Relaxed structures: ZnSiN2

Films of ZnSiN2 with (11-20) faces were cut to different thicknesses. Each has the bulk's composition, and bare surfaces. Indices refer to the conventional cell of the ordered crystal (P3m1). The in-plane lattice was held at the bulk's, and all atoms relaxed.

The (11-20) surface of ZnSiN2 (P3m1), 4.6 Å film, relaxed in PBEsol (Quantum ESPRESSO):
12
Lattice="5.2058 0 0 0 5.2668 0 0 0 16.0438" pbc="T T F"
N 0.862 2.57 6.31
Zn 5.15 4.247 6.586
N 3.212 4.372 6.626
Si 2.421 2.876 6.71
Si 2.566 0.003 8.022
Zn 0.075 1.737 8.022
N 3.148 1.766 8.022
N 0.855 5.233 8.022
Si 2.421 2.876 9.334
N 3.212 4.372 9.418
Zn 5.15 4.247 9.458
N 0.862 2.57 9.734

The (11-20) surface of ZnSiN2 (P3m1), 6.1 Å film, relaxed in PBEsol (Quantum ESPRESSO):
16
Lattice="5.2058 0 0 0 5.2668 0 0 0 17.5657" pbc="T T F"
N 0.873 2.581 6.216
Zn 5.169 4.226 6.622
N 3.236 4.327 6.747
Si 2.389 2.859 6.768
Zn 0.046 1.764 7.876
Si 2.529 0.036 7.978
N 3.139 1.774 7.984
N 0.839 5.255 8.021
N 0.839 2.621 9.544
Si 2.529 2.669 9.588
N 3.139 4.408 9.581
Zn 0.046 4.398 9.689
Si 2.389 0.226 10.798
N 3.236 1.694 10.819
Zn 5.169 1.593 10.943
N 0.873 5.214 11.35

The (11-20) surface of ZnSiN2 (P3m1), 7.6 Å film, relaxed in PBEsol (Quantum ESPRESSO):
20
Lattice="5.2058 0 0 0 5.2668 0 0 0 19.0875" pbc="T T F"
N 0.887 2.554 6.21
Zn 5.172 4.212 6.552
N 3.244 4.315 6.749
Si 2.391 2.857 6.778
Zn 0.051 1.765 7.891
N 0.836 5.26 7.922
Si 2.525 0.013 7.999
N 3.135 1.766 8.049
N 0.82 2.628 9.544
Si 2.502 2.678 9.544
Zn 0.03 4.451 9.544
N 3.112 4.451 9.544
N 3.135 1.766 11.039
Si 2.525 0.013 11.088
Zn 0.051 1.765 11.196
N 0.836 5.26 11.165
Si 2.391 2.857 12.309
N 3.244 4.315 12.339
Zn 5.172 4.212 12.535
N 0.887 2.554 12.878

The (11-20) surface of ZnSiN2 (P3m1), 9.1 Å film, relaxed in PBEsol (Quantum ESPRESSO):
24
Lattice="5.2058 0 0 0 5.2668 0 0 0 20.6094" pbc="T T F"
N 0.903 2.55 6.17
Zn 5.186 4.195 6.559
Si 2.389 2.845 6.791
N 3.258 4.297 6.797
Zn 0.042 1.751 7.836
N 0.84 5.255 7.927
Si 2.525 0.013 8.016
N 3.137 1.755 8.052
N 0.813 2.648 9.449
Si 2.488 2.67 9.557
N 3.117 4.434 9.602
Zn 0.028 4.453 9.554
N 3.117 1.801 11.008
Si 2.488 0.036 11.052
Zn 0.028 1.82 11.056
N 0.813 0.015 11.16
Si 2.525 2.647 12.594
N 3.137 4.388 12.558
N 0.84 2.622 12.683
Zn 0.042 4.385 12.773
Si 2.389 0.212 13.818
N 3.258 1.664 13.812
Zn 5.186 1.562 14.051
N 0.903 5.184 14.439
